Relaxed structures: Ni4Cu3Al7

The amount of Cd in Ni4Cu3Al7 was varied, by putting it in place of one Cu atom (site 2 of 3) in cells of 56 and 28 atoms. In each cell the atoms and the lattice relaxed.

Cd substituting for Cu (site 2 of 3) in Ni4Cu3Al7 (Amm2), 8.33% Cd, relaxed in r2SCAN:
56
Lattice="5.8463 4.1108 0 5.8467 -4.1114 0 2.9232 2.0554 -14.4181" pbc="T T T"
Ni 8.772 -2.051 -14.408
Al 7.304 -0.001 -14.391
Al 10.235 0 -14.391
Ni 5.846 2.055 -14.408
Ni 8.767 2.05 -14.408
Ni 11.693 2.055 -14.408
Al 7.318 4.111 -14.391
Al 10.221 4.11 -14.391
Ni 5.845 -0.005 -12.359
Ni 8.77 0 -12.352
Ni 11.695 0.004 -12.359
Al 4.392 2.056 -12.443
Al 7.301 2.054 -12.443
Al 10.229 2.054 -12.442
Al 13.157 2.056 -12.442
Ni 8.77 4.111 -12.356
Cu 2.949 2.056 -10.385
Cu 8.744 2.054 -10.385
Cu 11.693 2.055 -10.375
Al 4.39 -0.002 -10.344
Al 7.302 -0.002 -10.344
Al 10.238 0.001 -10.344
Cu 5.846 2.055 -10.35
Al 7.303 4.113 -10.344
Al 7.36 -2.056 -8.373
Al 10.179 2.055 -8.373
Ni 5.846 0.003 -8.25
Ni 8.77 0 -8.288
Al 4.382 2.055 -8.287
Al 7.311 2.055 -8.287
Ni 5.846 4.108 -8.25
Ni 8.77 4.111 -8.287
Al 10.17 -0.113 -6.257
Al 4.323 0.112 -6.258
Al 7.37 0.112 -6.257
Al 7.369 3.998 -6.258
Cu 5.846 2.055 -6.151
Cd 5.847 -2.056 -6.148
Cu 8.68 -2.056 -6.131
Cu 8.86 2.056 -6.131
Cu 2.923 0 -4.115
Cu 5.846 0.009 -4.111
Cu 8.77 0 -4.114
Cu 5.846 4.102 -4.111
Al 4.382 2.055 -4.015
Al 7.311 2.055 -4.015
Al 7.35 -2.056 -3.898
Al 10.189 2.055 -3.898
Ni 5.847 -2.056 -1.995
Al 1.461 -0.003 -1.957
Al 4.386 0.002 -1.957
Al 7.306 0.002 -1.956
Al 10.234 -0.003 -1.956
Ni 2.955 2.057 -1.997
Ni 5.846 2.055 -2.038
Ni 8.738 2.054 -1.997

Cd substituting for Cu (site 2 of 3) in Ni4Cu3Al7 (Amm2), 8.33% Cd, relaxed in PBEsol:
56
Lattice="5.8409 4.1075 0 5.8413 -4.1081 0 2.9204 2.0538 -14.4107" pbc="T T T"
Ni 8.764 -2.048 -14.403
Al 7.297 -0.001 -14.382
Al 10.227 0 -14.382
Ni 8.759 2.048 -14.403
Ni 5.841 2.054 -14.402
Ni 11.682 2.053 -14.403
Al 7.312 4.108 -14.383
Al 10.211 4.107 -14.383
Al 4.388 2.055 -12.437
Al 7.294 2.053 -12.437
Al 10.219 2.053 -12.437
Al 13.145 2.054 -12.437
Ni 5.838 -0.005 -12.35
Ni 8.762 0 -12.342
Ni 11.685 0.004 -12.35
Ni 8.761 4.107 -12.347
Cu 2.947 2.055 -10.38
Cu 8.735 2.052 -10.38
Cu 11.682 2.053 -10.371
Al 4.386 -0.002 -10.339
Al 7.294 -0.002 -10.339
Al 10.229 0.001 -10.339
Cu 5.841 2.054 -10.345
Al 7.296 4.109 -10.339
Al 7.352 -2.054 -8.368
Al 10.171 2.053 -8.368
Ni 8.762 0 -8.288
Al 4.378 2.054 -8.283
Al 7.304 2.053 -8.283
Ni 8.761 4.107 -8.286
Ni 5.841 0.003 -8.246
Ni 5.841 4.104 -8.246
Al 10.16 -0.113 -6.256
Al 4.32 0.113 -6.256
Al 7.363 0.113 -6.256
Al 7.362 3.994 -6.256
Cd 5.841 -2.054 -6.143
Cu 8.666 -2.055 -6.122
Cu 5.841 2.054 -6.145
Cu 8.857 2.054 -6.122
Cu 2.921 0 -4.117
Cu 5.841 0.01 -4.114
Cu 8.762 0 -4.116
Cu 5.841 4.097 -4.114
Al 4.377 2.054 -4.012
Al 7.305 2.054 -4.012
Al 7.341 -2.054 -3.895
Al 10.182 2.053 -3.895
Ni 5.841 -2.054 -1.988
Al 1.459 -0.003 -1.957
Al 4.382 0.002 -1.957
Al 7.299 0.002 -1.956
Al 10.224 -0.003 -1.956
Ni 2.954 2.055 -1.993
Ni 5.841 2.054 -2.037
Ni 8.728 2.052 -1.993

Cd substituting for Cu (site 2 of 3) in Ni4Cu3Al7 (Amm2), 8.33% Cd, relaxed in r2SCAN+rVV10:
56
Lattice="5.8361 4.1003 0 5.8366 -4.1009 0 2.9181 2.0502 -14.3805" pbc="T T T"
Ni 8.757 -2.046 -14.371
Al 7.292 -0.001 -14.354
Al 10.217 0 -14.354
Ni 8.752 2.045 -14.371
Ni 11.673 2.05 -14.371
Ni 5.836 2.05 -14.371
Al 7.305 4.101 -14.354
Al 10.204 4.099 -14.354
Al 7.288 2.049 -12.409
Al 10.211 2.049 -12.409
Al 4.385 2.051 -12.409
Al 13.134 2.05 -12.409
Ni 5.834 -0.005 -12.327
Ni 8.755 0 -12.32
Ni 11.675 0.004 -12.327
Ni 8.754 4.1 -12.324
Cu 8.729 2.049 -10.357
Cu 2.944 2.051 -10.357
Al 4.382 -0.002 -10.316
Al 7.289 -0.002 -10.316
Al 10.22 0.001 -10.316
Cu 11.673 2.05 -10.347
Cu 5.836 2.05 -10.322
Al 7.291 4.102 -10.316
Al 7.347 -2.051 -8.351
Al 10.162 2.05 -8.351
Ni 8.755 0 -8.264
Al 7.298 2.05 -8.265
Al 4.375 2.05 -8.265
Ni 8.754 4.1 -8.263
Ni 5.836 0.002 -8.227
Ni 5.836 4.098 -8.227
Al 10.152 -0.112 -6.238
Al 4.316 0.111 -6.238
Al 7.357 0.111 -6.238
Al 7.356 3.989 -6.238
Cd 5.836 -2.051 -6.133
Cu 8.664 -2.051 -6.117
Cu 5.836 2.05 -6.135
Cu 8.845 2.05 -6.117
Cu 2.918 0 -4.103
Cu 5.836 0.008 -4.101
Cu 8.755 0 -4.101
Cu 5.836 4.092 -4.101
Al 7.298 2.05 -4.007
Al 4.374 2.05 -4.007
Al 7.337 -2.051 -3.892
Al 10.172 2.05 -3.892
Ni 5.836 -2.051 -1.991
Al 1.458 -0.003 -1.954
Al 4.378 0.002 -1.954
Al 7.293 0.002 -1.953
Al 10.216 -0.003 -1.953
Ni 8.723 2.049 -1.992
Ni 2.949 2.051 -1.992
Ni 5.836 2.05 -2.033

Cd substituting for Cu (site 2 of 3) in Ni4Cu3Al7 (Amm2), 16.7% Cd, relaxed in r2SCAN:
28
Lattice="2.9423 4.1349 -0.0036 -2.9423 4.1349 -0.0036 0 -2.0799 14.4685" pbc="T T T"
Al -1.456 2.066 0.041
Al 1.456 2.066 0.041
Ni 0 4.142 0.011
Ni 0 8.259 0.004
Al -1.484 4.135 1.968
Al 1.484 4.135 1.968
Ni 0 2.078 2.063
Ni 0 6.194 2.06
Cu 0 4.135 3.996
Cu 0 -0.001 4.081
Al -1.471 2.067 4.059
Al 1.471 2.067 4.059
Ni 0 2.034 6.132
Al -1.399 4.133 6.064
Al 1.399 4.133 6.064
Ni 0 6.231 6.127
Al -1.47 2.064 8.14
Al 1.47 2.064 8.14
Cd 0 -0.004 8.34
Cu 0 4.132 8.334
Cu 0 2.027 10.333
Cu 0 6.213 10.325
Al -1.397 4.12 10.574
Al 1.397 4.12 10.574
Ni 0 -0.015 12.451
Al -1.471 2.052 12.52
Al 1.471 2.052 12.52
Ni 0 4.118 12.537

Cd substituting for Cu (site 2 of 3) in Ni4Cu3Al7 (Amm2), 16.7% Cd, relaxed in PBEsol:
28
Lattice="2.936 4.1331 -0.0073 -2.936 4.1331 -0.0073 0 -2.092 14.4753" pbc="T T T"
Al -1.452 2.065 0.042
Al 1.452 2.065 0.042
Ni 0 4.142 0.006
Ni 0 8.254 -0.006
Al -1.482 4.133 1.965
Al 1.482 4.133 1.965
Ni 0 2.078 2.065
Ni 0 6.19 2.056
Cu 0 4.131 3.992
Cu 0 -0.004 4.085
Al -1.468 2.064 4.056
Al 1.468 2.064 4.056
Ni 0 2.027 6.124
Al -1.396 4.127 6.064
Al 1.396 4.127 6.064
Ni 0 6.228 6.115
Al -1.467 2.056 8.133
Al 1.467 2.056 8.133
Cu 0 4.124 8.346
Cd 0 -0.011 8.352
Cu 0 2.014 10.326
Cu 0 6.198 10.312
Al -1.394 4.105 10.579
Al 1.394 4.105 10.579
Ni 0 -0.028 12.462
Al -1.468 2.038 12.52
Al 1.468 2.038 12.52
Ni 0 4.103 12.548

Cd substituting for Cu (site 2 of 3) in Ni4Cu3Al7 (Amm2), 16.7% Cd, relaxed in r2SCAN+rVV10:
28
Lattice="2.9361 4.1257 -0.0033 -2.9361 4.1257 -0.0033 0 -2.0745 14.4311" pbc="T T T"
Al -1.454 2.061 0.039
Al 1.454 2.061 0.039
Ni 0 4.133 0.011
Ni 0 8.241 0.004
Al -1.481 4.126 1.964
Al 1.481 4.126 1.964
Ni 0 2.073 2.058
Ni 0 6.18 2.055
Cu 0 4.126 3.986
Cu 0 -0.001 4.07
Al -1.468 2.062 4.051
Al 1.468 2.062 4.051
Al -1.396 4.124 6.048
Al 1.396 4.124 6.048
Ni 0 2.03 6.122
Ni 0 6.218 6.117
Al -1.468 2.06 8.127
Al 1.468 2.06 8.127
Cd 0 -0.004 8.312
Cu 0 4.123 8.307
Cu 0 2.023 10.309
Cu 0 6.199 10.302
Al -1.395 4.111 10.54
Al 1.395 4.111 10.54
Ni 0 -0.013 12.416
Al -1.468 2.049 12.486
Al 1.468 2.049 12.486
Ni 0 4.111 12.5

Cd substituting for Cu (site 2 of 3) in Ni4Cu3Al7 (Amm2), 16.7% Cd, relaxed in HISS:
28
Lattice="2.9372 4.1341 -0.0042 -2.9372 4.1341 -0.0042 0 -2.0816 14.5109" pbc="T T T"
Al -1.457 2.067 0.05
Al 1.457 2.067 0.05
Ni 0 4.139 0.015
Ni 0 8.262 0.011
Al -1.478 4.135 1.956
Al 1.478 4.135 1.956
Ni 0 2.074 2.073
Ni 0 6.196 2.073
Cu 0 4.134 4.008
Cu 0 -0.003 4.082
Al -1.468 2.065 4.051
Al 1.468 2.065 4.051
Ni 0 2.036 6.123
Al -1.405 4.129 6.078
Al 1.405 4.129 6.078
Ni 0 6.22 6.117
Al -1.468 2.061 8.105
Al 1.468 2.061 8.105
Cd 0 -0.007 8.402
Cu 0 4.128 8.385
Cu 0 2.033 10.343
Cu 0 6.206 10.334
Al -1.399 4.119 10.651
Al 1.399 4.119 10.651
Ni 0 -0.014 12.503
Al -1.468 2.052 12.589
Al 1.468 2.052 12.589
Ni 0 4.118 12.586

Cd substituting for Cu (site 2 of 3) in Ni4Cu3Al7 (Amm2), 16.7% Cd, relaxed in HSE06:
28
Lattice="2.9429 4.1502 -0.0084 -2.9429 4.1502 -0.0084 0 -2.1045 14.5885" pbc="T T T"
Ni 0 4.156 0.011
Ni 0 8.294 0.001
Al -1.458 2.075 0.052
Al 1.458 2.075 0.052
Al -1.481 4.15 1.965
Al 1.481 4.15 1.965
Ni 0 2.082 2.079
Ni 0 6.219 2.074
Cu 0 4.146 4.027
Cu 0 -0.007 4.105
Al -1.47 2.07 4.065
Al 1.47 2.07 4.065
Ni 0 2.041 6.139
Al -1.41 4.14 6.107
Al 1.41 4.14 6.107
Ni 0 6.24 6.128
Al -1.47 2.06 8.132
Al 1.47 2.06 8.132
Cu 0 4.135 8.439
Cd 0 -0.016 8.462
Cu 0 2.029 10.387
Cu 0 6.217 10.372
Al -1.4 4.122 10.712
Al 1.4 4.122 10.712
Ni 0 -0.029 12.579
Al -1.471 2.045 12.649
Al 1.471 2.045 12.649
Ni 0 4.119 12.663
